Relaxed structures: Zr3CoSi3

One point defect at a time was put into Zr3CoSi3: Zr vacancy (10-fold site); Zr vacancy (8-fold site). The perfect cell has 42 atoms. Its lattice was held, and the atoms relaxed.

A neutral Zr vacancy (10-fold site) in Zr3CoSi3 (C2/m), 42-atom cell, relaxed in r2SCAN:
41
Lattice="4.9764 -5.762 -0.001 -4.9764 -5.762 0.001 4.4999 0 -12.0101" pbc="T T T"
Si 5.263 -9.598 -11.075
Si 5.313 -5.762 -11.103
Zr 8.059 -5.762 -11.065
Si 5.263 -1.926 -11.075
Zr 3.08 -7.7 -11.017
Zr 3.08 -3.824 -11.017
Zr 5.894 -7.685 -9.273
Zr 0.923 -5.762 -9.255
Zr 5.894 -3.839 -9.273
Si 3.829 -5.762 -9.143
Si 3.78 -9.726 -9.026
Si 3.78 -1.798 -9.026
Zr 3.017 -7.673 -7.452
Zr 3.017 -3.851 -7.452
Co 0.064 -7.712 -7.043
Co 5.017 -5.762 -7.009
Co 0.064 -3.812 -7.043
Si 1.168 -9.627 -6.612
Si 1.102 -5.762 -6.557
Si 1.168 -1.897 -6.612
Si 3.398 -9.647 -5.485
Si 3.398 -1.877 -5.485
Si 3.361 -5.762 -5.418
Co 4.453 -7.695 -5.018
Co 4.453 -3.829 -5.018
Co -0.513 -5.762 -4.911
Zr 1.499 -7.709 -4.584
Zr 6.502 -5.762 -4.6
Zr 1.499 -3.815 -4.584
Si 0.673 -9.621 -2.89
Si 0.676 -5.762 -2.884
Si 0.673 -1.903 -2.89
Zr -1.416 -7.683 -2.749
Zr 3.559 -5.762 -2.741
Zr -1.416 -3.841 -2.749
Zr 1.416 -7.689 -0.976
Zr -3.565 -5.762 -0.951
Zr 1.416 -3.835 -0.976
Si -0.792 -9.596 -0.91
Si -0.794 -5.762 -0.904
Si -0.792 -1.928 -0.91

A neutral Zr vacancy (10-fold site) in Zr3CoSi3 (C2/m), 42-atom cell, relaxed in PBEsol:
41
Lattice="4.942 -5.7217 0.0005 -4.942 -5.7217 -0.0005 4.4652 0 -11.9446" pbc="T T T"
Si 5.225 -9.533 -11.011
Zr 3.052 -7.65 -10.959
Si 5.275 -5.722 -11.046
Zr 7.996 -5.722 -11.006
Zr 3.052 -3.793 -10.959
Si 5.225 -1.91 -11.011
Zr 5.842 -7.631 -9.223
Zr 0.916 -5.722 -9.204
Zr 5.842 -3.813 -9.223
Si 3.787 -5.722 -9.099
Si 3.73 -9.673 -8.97
Si 3.73 -1.77 -8.97
Zr 2.99 -7.617 -7.415
Zr 2.99 -3.826 -7.415
Co 0.066 -7.66 -7.022
Co 4.981 -5.722 -6.988
Co 0.066 -3.783 -7.022
Si 1.169 -9.564 -6.578
Si 1.169 -1.879 -6.578
Si 1.093 -5.722 -6.519
Si 3.378 -9.579 -5.458
Si 3.378 -1.864 -5.458
Si 3.338 -5.722 -5.391
Co 4.428 -7.641 -4.979
Co 4.428 -3.803 -4.979
Co -0.511 -5.722 -4.864
Zr 1.496 -7.656 -4.557
Zr 6.463 -5.722 -4.566
Zr 1.496 -3.788 -4.557
Si 0.677 -9.552 -2.872
Si 0.687 -5.722 -2.861
Si 0.677 -1.891 -2.872
Zr -1.403 -7.628 -2.737
Zr 3.538 -5.722 -2.728
Zr -1.403 -3.815 -2.737
Zr 1.402 -7.637 -0.967
Zr 1.402 -3.806 -0.967
Si -0.798 -9.529 -0.906
Zr -3.543 -5.722 -0.946
Si -0.801 -5.722 -0.898
Si -0.798 -1.914 -0.906

A neutral Zr vacancy (8-fold site) in Zr3CoSi3 (C2/m), 42-atom cell, relaxed in r2SCAN:
41
Lattice="4.9764 -5.762 -0.001 -4.9764 -5.762 0.001 4.4999 0 -12.0101" pbc="T T T"
Si 5.344 -5.762 -11.121
Si 5.36 -9.692 -11.023
Zr 3.138 -7.689 -11.029
Zr 8.116 -5.762 -11.02
Zr 3.138 -3.835 -11.029
Si 5.36 -1.832 -11.023
Zr 5.96 -7.646 -9.289
Zr 5.96 -3.878 -9.289
Si 3.906 -9.629 -9.113
Si 3.937 -5.762 -9.143
Si 3.906 -1.895 -9.113
Zr 2.973 -7.683 -7.493
Zr 2.973 -3.841 -7.493
Zr -1.942 -5.762 -7.437
Co -0.009 -7.723 -6.978
Co 4.993 -5.762 -7.035
Co -0.009 -3.801 -6.978
Si 1.032 -5.762 -6.737
Si 1.123 -9.617 -6.595
Si 1.123 -1.907 -6.595
Si 3.313 -5.762 -5.457
Si 3.325 -9.592 -5.412
Si 3.325 -1.931 -5.412
Co 4.416 -7.663 -5.01
Co -0.532 -5.762 -4.98
Co 4.416 -3.861 -5.01
Zr 1.445 -7.672 -4.58
Zr 6.442 -5.762 -4.568
Zr 1.445 -3.852 -4.58
Si 0.644 -9.598 -2.88
Si 0.653 -5.762 -2.861
Si 0.644 -1.925 -2.88
Zr -1.441 -7.684 -2.731
Zr 3.54 -5.762 -2.734
Zr -1.441 -3.84 -2.731
Zr 1.422 -7.694 -0.958
Zr -3.556 -5.762 -0.987
Zr 1.422 -3.83 -0.958
Si -0.754 -9.601 -0.889
Si -0.811 -5.762 -0.897
Si -0.754 -1.923 -0.889

A neutral Zr vacancy (8-fold site) in Zr3CoSi3 (C2/m), 42-atom cell, relaxed in PBEsol:
41
Lattice="4.942 -5.7217 0.0005 -4.942 -5.7217 -0.0005 4.4652 0 -11.9446" pbc="T T T"
Si 5.311 -5.722 -11.059
Si 5.332 -9.635 -10.961
Zr 3.118 -7.641 -10.971
Zr 8.051 -5.722 -10.964
Zr 3.118 -3.802 -10.971
Si 5.332 -1.808 -10.961
Zr 5.909 -7.594 -9.234
Zr 5.909 -3.85 -9.234
Si 3.865 -9.565 -9.065
Si 3.885 -5.722 -9.097
Si 3.865 -1.878 -9.065
Zr 2.94 -7.63 -7.457
Zr 2.94 -3.814 -7.457
Zr -1.94 -5.722 -7.395
Co -0.013 -7.674 -6.954
Co 4.953 -5.722 -7.011
Co -0.013 -3.77 -6.954
Si 1.022 -5.722 -6.715
Si 1.114 -9.553 -6.555
Si 1.114 -1.89 -6.555
Si 3.3 -9.525 -5.38
Si 3.28 -5.722 -5.434
Si 3.3 -1.918 -5.38
Co 4.386 -7.608 -4.965
Co 4.386 -3.835 -4.965
Co -0.526 -5.722 -4.941
Zr 1.438 -7.618 -4.554
Zr 1.438 -3.826 -4.554
Zr 6.404 -5.722 -4.537
Si 0.65 -9.531 -2.863
Si 0.65 -1.912 -2.863
Si 0.66 -5.722 -2.841
Zr -1.426 -7.631 -2.716
Zr 3.518 -5.722 -2.724
Zr -1.426 -3.812 -2.716
Zr -3.53 -5.722 -0.984
Si -0.755 -9.537 -0.883
Zr 1.415 -7.645 -0.949
Si -0.81 -5.722 -0.891
Zr 1.415 -3.798 -0.949
Si -0.755 -1.906 -0.883
